Relaxed structures: AuIn2

A uniaxial stress strained AuIn2 along [001]. Positive strain is tensile. The atoms and the rest of the lattice relaxed, so that the only stress is the imposed one.

AuIn2 (Fm-3m), relaxed in PBE+D3(BJ) (CP2K):
{"group": "Fm-3m", "cell": {"a": 6.589}, "sites": [["Au", "4a", 0, 0, 0], ["In", "8c", 0.25, 0.25, 0.25]]}

AuIn2 (Fm-3m), -1% uniaxial strain along [001], relaxed in PBEsol (our DFT code):
{"group": "I4/mmm", "cell": {"a": 4.647, "c": 6.479}, "sites": [["Au", "2a", 0, 0, 0], ["In", "4d", 0, 0.5, 0.25]]}

AuIn2 (Fm-3m), -1% uniaxial strain along [001], relaxed in PBE (GPAW):
{"group": "I4/mmm", "cell": {"a": 4.737, "c": 6.607}, "sites": [["Au", "2a", 0, 0, 0], ["In", "4d", 0, 0.5, 0.25]]}

AuIn2 (Fm-3m), -1% uniaxial strain along [001], relaxed in r2SCAN (our DFT code):
{"group": "I4/mmm", "cell": {"a": 4.669, "c": 6.509}, "sites": [["Au", "2a", 0, 0, 0], ["In", "4d", 0, 0.5, 0.25]]}

AuIn2 (Fm-3m), -1% uniaxial strain along [001], relaxed in PBE+D3(BJ) (CP2K):
{"group": "I4/mmm", "cell": {"a": 4.677, "c": 6.523}, "sites": [["Au", "2a", 0, 0, 0], ["In", "4d", 0, 0.5, 0.25]]}

AuIn2 (Fm-3m), -0.5% uniaxial strain along [001], relaxed in PBEsol (our DFT code):
{"group": "I4/mmm", "cell": {"a": 4.638, "c": 6.512}, "sites": [["Au", "2a", 0, 0, 0], ["In", "4d", 0, 0.5, 0.25]]}

AuIn2 (Fm-3m), -0.5% uniaxial strain along [001], relaxed in PBE (GPAW):
{"group": "I4/mmm", "cell": {"a": 4.728, "c": 6.64}, "sites": [["Au", "2a", 0, 0, 0], ["In", "4d", 0, 0.5, 0.25]]}

AuIn2 (Fm-3m), -0.5% uniaxial strain along [001], relaxed in r2SCAN (our DFT code):
{"group": "I4/mmm", "cell": {"a": 4.66, "c": 6.542}, "sites": [["Au", "2a", 0, 0, 0], ["In", "4d", 0, 0.5, 0.25]]}

AuIn2 (Fm-3m), -0.5% uniaxial strain along [001], relaxed in PBE+D3(BJ) (CP2K):
{"group": "I4/mmm", "cell": {"a": 4.668, "c": 6.556}, "sites": [["Au", "2a", 0, 0, 0], ["In", "4d", 0, 0.5, 0.25]]}

AuIn2 (Fm-3m), +0.5% uniaxial strain along [001], relaxed in PBEsol (our DFT code):
{"group": "I4/mmm", "cell": {"a": 4.617, "c": 6.577}, "sites": [["Au", "2a", 0, 0, 0], ["In", "4d", 0, 0.5, 0.25]]}

AuIn2 (Fm-3m), +0.5% uniaxial strain along [001], relaxed in PBE (GPAW):
{"group": "I4/mmm", "cell": {"a": 4.71, "c": 6.707}, "sites": [["Au", "2a", 0, 0, 0], ["In", "4d", 0, 0.5, 0.25]]}

AuIn2 (Fm-3m), +0.5% uniaxial strain along [001], relaxed in r2SCAN (our DFT code):
{"group": "I4/mmm", "cell": {"a": 4.639, "c": 6.608}, "sites": [["Au", "2a", 0, 0, 0], ["In", "4d", 0, 0.5, 0.25]]}

AuIn2 (Fm-3m), +0.5% uniaxial strain along [001], relaxed in PBE+D3(BJ) (CP2K):
{"group": "I4/mmm", "cell": {"a": 4.65, "c": 6.621}, "sites": [["Au", "2a", 0, 0, 0], ["In", "4d", 0, 0.5, 0.25]]}

AuIn2 (Fm-3m), +1% uniaxial strain along [001], relaxed in PBEsol (our DFT code):
{"group": "I4/mmm", "cell": {"a": 4.607, "c": 6.61}, "sites": [["Au", "2a", 0, 0, 0], ["In", "4d", 0, 0.5, 0.25]]}

AuIn2 (Fm-3m), +1% uniaxial strain along [001], relaxed in PBE (GPAW):
{"group": "I4/mmm", "cell": {"a": 4.701, "c": 6.74}, "sites": [["Au", "2a", 0, 0, 0], ["In", "4d", 0, 0.5, 0.25]]}

AuIn2 (Fm-3m), +1% uniaxial strain along [001], relaxed in r2SCAN (our DFT code):
{"group": "I4/mmm", "cell": {"a": 4.629, "c": 6.641}, "sites": [["Au", "2a", 0, 0, 0], ["In", "4d", 0, 0.5, 0.25]]}

AuIn2 (Fm-3m), +1% uniaxial strain along [001], relaxed in PBE+D3(BJ) (CP2K):
{"group": "I4/mmm", "cell": {"a": 4.64, "c": 6.654}, "sites": [["Au", "2a", 0, 0, 0], ["In", "4d", 0, 0.5, 0.25]]}

AuIn2 (Fm-3m), +1% uniaxial strain along [001], other dimensions held, relaxed in PBEsol (our DFT code):
{"group": "I4/mmm", "cell": {"a": 4.628, "c": 6.61}, "sites": [["Au", "2a", 0, 0, 0], ["In", "4d", 0, 0.5, 0.25]]}

AuIn2 (Fm-3m), +1% uniaxial strain along [001], other dimensions held, relaxed in PBE (GPAW):
{"group": "I4/mmm", "cell": {"a": 4.719, "c": 6.74}, "sites": [["Au", "2a", 0, 0, 0], ["In", "4d", 0, 0.5, 0.25]]}

AuIn2 (Fm-3m), +1% uniaxial strain along [001], other dimensions held, relaxed in r2SCAN (our DFT code):
{"group": "I4/mmm", "cell": {"a": 4.649, "c": 6.641}, "sites": [["Au", "2a", 0, 0, 0], ["In", "4d", 0, 0.5, 0.25]]}

AuIn2 (Fm-3m), +1% uniaxial strain along [001], other dimensions held, relaxed in PBE+D3(BJ) (CP2K):
{"group": "I4/mmm", "cell": {"a": 4.659, "c": 6.654}, "sites": [["Au", "2a", 0, 0, 0], ["In", "4d", 0, 0.5, 0.25]]}
